Relaxed structures: MgZn7O8

In MgZn7O8, every Zn atom was replaced by Cu, Cd or Hg. Each began in the structure of MgZn7O8, and the atoms and the lattice relaxed within its symmetry.

MgCu7O8 (Cm), relaxed in PBEsol (VASP):
{"group": "Cm", "cell": {"a": 10.601, "b": 6.238, "c": 7.56, "beta": 134.35}, "sites": [["Cu", "2a", 0.3286, 0.5, 0.6698], ["Cu", "2a", 0.3312, 0, 0.6656], ["Cu", "2a", 0.4112, 0.5, 0.3374], ["Cu", "4b", 0.0777, 0.247, 0.1659], ["Cu", "4b", 0.1601, 0.2436, 0.8313], ["Mg", "2a", 0.4176, 0, 0.3347], ["O", "2a", 0.1486, 0, 0.6644], ["O", "2a", 0.1514, 0.5, 0.6752], ["O", "2a", 0.2288, 0.5, 0.3329], ["O", "2a", 0.2308, 0, 0.3326], ["O", "4b", 0.396, 0.255, 0.1633], ["O", "4b", 0.4814, 0.2499, 0.8333]]}

MgCd7O8 (Cm), relaxed in r2SCAN (VASP):
{"group": "Cm", "cell": {"a": 11.291, "b": 7.189, "c": 8.396, "beta": 132.03}, "sites": [["Cd", "2a", 0.3251, 0.5, 0.6635], ["Cd", "2a", 0.342, 0, 0.6616], ["Cd", "2a", 0.4192, 0.5, 0.3314], ["Cd", "4b", 0.0858, 0.2477, 0.1712], ["Cd", "4b", 0.1717, 0.248, 0.8361], ["Mg", "2a", 0.4153, 0, 0.3313], ["O", "2a", 0.1164, 0.5, 0.6413], ["O", "2a", 0.1469, 0, 0.6639], ["O", "2a", 0.2259, 0.5, 0.334], ["O", "2a", 0.2382, 0, 0.3279], ["O", "4b", 0.393, 0.231, 0.18], ["O", "4b", 0.4744, 0.2543, 0.8352]]}

MgCd7O8 (Cm), relaxed in PBEsol (VASP):
{"group": "Cm", "cell": {"a": 11.297, "b": 7.156, "c": 8.378, "beta": 132.2}, "sites": [["Cd", "2a", 0.3258, 0.5, 0.6642], ["Cd", "2a", 0.3405, 0, 0.6615], ["Cd", "2a", 0.4182, 0.5, 0.3312], ["Cd", "4b", 0.0851, 0.2473, 0.171], ["Cd", "4b", 0.1712, 0.2485, 0.8359], ["Mg", "2a", 0.4157, 0, 0.3314], ["O", "2a", 0.1188, 0.5, 0.6429], ["O", "2a", 0.1467, 0, 0.664], ["O", "2a", 0.2256, 0.5, 0.3338], ["O", "2a", 0.2382, 0, 0.3284], ["O", "4b", 0.3932, 0.2324, 0.1792], ["O", "4b", 0.4751, 0.2538, 0.8352]]}

MgHg7O8 (Cm), unstable to distortion according to a learned potential, relaxed in PBEsol (VASP):
{"group": "Cm", "cell": {"a": 11.823, "b": 7.4, "c": 7.942, "beta": 131.93}, "sites": [["Hg", "2a", 0.2873, 0.5, 0.6268], ["Hg", "2a", 0.4101, 0.5, 0.3864], ["Hg", "2a", 0.4146, 0, 0.7522], ["Hg", "4b", 0.0862, 0.205, 0.2063], ["Hg", "4b", 0.1744, 0.2284, 0.8448], ["Mg", "2a", 0.4207, 0, 0.3299], ["O", "2a", 0.1129, 0.5, 0.65], ["O", "2a", 0.1472, 0, 0.6194], ["O", "2a", 0.1865, 0.5, 0.2446], ["O", "2a", 0.2505, 0, 0.3179], ["O", "4b", 0.4017, 0.2244, 0.1814], ["O", "4b", 0.4622, 0.2755, 0.8039]]}
